Relaxed structures: Ta7Mo

A uniaxial stress strained Ta7Mo along [1-100]. Positive strain is tensile. Indices refer to the conventional cell of the ordered crystal (R-3m). On the cubic axes of the simpler crystal in which Mo and Ta aren't told apart, [1-100] is of the type <211>. The atoms and the rest of the lattice relaxed, so that the only stress is the imposed one.

Ta7Mo (R-3m), relaxed in PBEsol (VASP):
{"group": "R-3m", "cell": {"a": 4.607, "c": 22.613}, "sites": [["Mo", "3b", 0, 0, 0.5], ["Ta", "3a", 0, 0, 0], ["Ta", "6c", 0, 0, 0.1271], ["Ta", "6c", 0, 0, 0.2523], ["Ta", "6c", 0, 0, 0.3773]]}

Ta7Mo (R-3m), +1.2% uniaxial strain along [1-100], relaxed in r2SCAN (VASP):
{"group": "C2/m", "cell": {"a": 8.128, "b": 4.612, "c": 8.067, "beta": 109.64}, "sites": [["Mo", "2d", 0, 0.5, 0.5], ["Ta", "2a", 0, 0, 0], ["Ta", "4i", 0.1228, 0.5, 0.8669], ["Ta", "4i", 0.1266, 0, 0.3823], ["Ta", "4i", 0.2465, 0.5, 0.2413]]}

Ta7Mo (R-3m), +2.4% uniaxial strain along [1-100], relaxed in r2SCAN (VASP):
{"group": "C2/m", "cell": {"a": 8.224, "b": 4.59, "c": 8.053, "beta": 109.92}, "sites": [["Mo", "2d", 0, 0.5, 0.5], ["Ta", "2a", 0, 0, 0], ["Ta", "4i", 0.1232, 0.5, 0.8666], ["Ta", "4i", 0.1258, 0, 0.3823], ["Ta", "4i", 0.246, 0.5, 0.2416]]}

Ta7Mo (R-3m), +2.4% uniaxial strain along [1-100], relaxed in PBEsol (VASP):
{"group": "C2/m", "cell": {"a": 8.171, "b": 4.563, "c": 7.968, "beta": 109.98}, "sites": [["Mo", "2d", 0, 0.5, 0.5], ["Ta", "2a", 0, 0, 0], ["Ta", "4i", 0.1235, 0.5, 0.8677], ["Ta", "4i", 0.1255, 0, 0.3813], ["Ta", "4i", 0.2466, 0.5, 0.2436]]}

Ta7Mo (R-3m), +3.6% uniaxial strain along [1-100], relaxed in r2SCAN (VASP):
{"group": "C2/m", "cell": {"a": 8.321, "b": 4.569, "c": 8.039, "beta": 110.18}, "sites": [["Mo", "2d", 0, 0.5, 0.5], ["Ta", "2a", 0, 0, 0], ["Ta", "4i", 0.1237, 0.5, 0.8664], ["Ta", "4i", 0.1249, 0, 0.3824], ["Ta", "4i", 0.2453, 0.5, 0.2418]]}

Ta7Mo (R-3m), +3.6% uniaxial strain along [1-100], relaxed in PBEsol (VASP):
{"group": "C2/m", "cell": {"a": 8.266, "b": 4.542, "c": 7.957, "beta": 110.25}, "sites": [["Mo", "2d", 0, 0.5, 0.5], ["Ta", "2a", 0, 0, 0], ["Ta", "4i", 0.124, 0.5, 0.8675], ["Ta", "4i", 0.1247, 0, 0.3814], ["Ta", "4i", 0.246, 0.5, 0.2438]]}

Ta7Mo (R-3m), +3.6% uniaxial strain along [1-100], other dimensions held, relaxed in r2SCAN (VASP):
{"group": "C2/m", "cell": {"a": 8.321, "b": 4.637, "c": 8.111, "beta": 110.0}, "sites": [["Mo", "2d", 0, 0.5, 0.5], ["Ta", "2a", 0, 0, 0], ["Ta", "4i", 0.1232, 0.5, 0.8663], ["Ta", "4i", 0.1255, 0, 0.3824], ["Ta", "4i", 0.2456, 0.5, 0.2414]]}

Ta7Mo (R-3m), +3.6% uniaxial strain along [1-100], other dimensions held, relaxed in PBEsol (VASP):
{"group": "C2/m", "cell": {"a": 8.266, "b": 4.607, "c": 8.027, "beta": 110.08}, "sites": [["Mo", "2d", 0, 0.5, 0.5], ["Ta", "2a", 0, 0, 0], ["Ta", "4i", 0.1236, 0.5, 0.8674], ["Ta", "4i", 0.1252, 0, 0.3814], ["Ta", "4i", 0.2463, 0.5, 0.2434]]}
